Monoclinic LuTaO4 from first principles

This crystal was modelled from YTaO4 (P21; itself made from HfO2 by substitution) by replacing Y by Lu.

The geometry is from PBEsol (our DFT code, 420 eV cutoff) under symmetry constraints. Single-point runs followed with the hybrid HSE06 (our DFT code). Values from the machine-learned potential MACE-MPA-0 follow a separate relaxation.

Computing times, on virtual CPUs of a shared Intel Xeon (Granite Rapids) server
Method | k-points | One run
PBEsol (our DFT code) | 5×5×5 | 2.4 min on 1 CPU
MS2 (VASP) | 5×5×5 | not given
HSE06 (our DFT code) | 3×3×3 | 4 min on 1 CPU
MACE-MPA-0 | n/a | under 1 s on 1 CPU
One run is the wall time to compute the 12-atom cell from scratch, at fixed geometry with those k-points, plus any analysis of its bands, orbitals and charges, which differs between methods.

The HSE06 k-mesh misses a band edge, which was reached by a step of 0.10 eV along the PBEsol bands.

data_LuTaO4
_symmetry_space_group_name_H-M 'P21'
_symmetry_Int_Tables_number 4
_cell_length_a 5.091
_cell_length_b 5.147
_cell_length_c 5.308
_cell_angle_alpha 90
_cell_angle_beta 98.58
_cell_angle_gamma 90
loop_
_atom_site_label
_atom_site_fract_x
_atom_site_fract_y
_atom_site_fract_z
O1 0.5377 0.2523 0.2387
O2 0.4385 0.7745 0.2091
O3 0.0477 0.3203 0.067
O4 0.1169 0.1239 0.6024
Lu1 0.2763 0.4751 0.4614
Ta1 0.2798 0.054 0.9566

Property | PBEsol | HSE06 | MACE-MPA-0
Band gap (eV) | 3.22 | 4.85 | n/a
Formation energy (eV/atom) | −3.252 | n/a | −3.419
Volume per atom (Å³) | 11.46 | n/a | 11.83
Bulk modulus (GPa) | 180 | n/a | 191
Harmonic-mean electron mass (m_e) | 1.723 | n/a | n/a
Shear modulus (GPa) | 92 | n/a | 91

In PBEsol the gap is indirect; the valence edge is mainly O p; the conduction edge is mainly Ta d.

A sample of this composition has been made, with a cell that fits P2/c (Dias et al., 2016).

At 0 K, PBEsol finds no imaginary vibration at the zone centre.